Relaxed structures: MoCoGe

Hydrostatic pressure was applied to MoCoGe. The atoms and the lattice relaxed at each pressure.

MoCoGe (Pnma), at 2 GPa, relaxed in r2SCAN (VASP):
{"group": "Pnma", "cell": {"a": 6.104, "b": 3.685, "c": 6.984}, "sites": [["Co", "4c", 0.1478, 0.25, 0.4422], ["Ge", "4c", 0.2247, 0.75, 0.6269], ["Mo", "4c", 0.0266, 0.25, 0.8313]]}

MoCoGe (Pnma), at 2 GPa, relaxed in PBEsol (GPAW):
{"group": "Pnma", "cell": {"a": 5.988, "b": 3.746, "c": 6.938}, "sites": [["Co", "4c", 0.1468, 0.25, 0.4432], ["Ge", "4c", 0.2335, 0.75, 0.6233], ["Mo", "4c", 0.0266, 0.25, 0.8207]]}

MoCoGe (Pnma), at 4 GPa, relaxed in r2SCAN (VASP):
{"group": "Pnma", "cell": {"a": 6.077, "b": 3.682, "c": 6.962}, "sites": [["Co", "4c", 0.1475, 0.25, 0.4423], ["Ge", "4c", 0.2258, 0.75, 0.6264], ["Mo", "4c", 0.0266, 0.25, 0.8298]]}

MoCoGe (Pnma), at 4 GPa, relaxed in PBEsol (GPAW):
{"group": "Pnma", "cell": {"a": 5.971, "b": 3.737, "c": 6.921}, "sites": [["Co", "4c", 0.1469, 0.25, 0.4432], ["Ge", "4c", 0.2335, 0.75, 0.6233], ["Mo", "4c", 0.0266, 0.25, 0.8206]]}

MoCoGe (Pnma), at 6 GPa, relaxed in r2SCAN (VASP):
{"group": "Pnma", "cell": {"a": 6.053, "b": 3.679, "c": 6.942}, "sites": [["Co", "4c", 0.1472, 0.25, 0.4424], ["Ge", "4c", 0.2267, 0.75, 0.626], ["Mo", "4c", 0.0266, 0.25, 0.8286]]}

MoCoGe (Pnma), at 6 GPa, relaxed in PBEsol (GPAW):
{"group": "Pnma", "cell": {"a": 5.954, "b": 3.729, "c": 6.904}, "sites": [["Co", "4c", 0.147, 0.25, 0.4432], ["Ge", "4c", 0.2336, 0.75, 0.6233], ["Mo", "4c", 0.0266, 0.25, 0.8204]]}
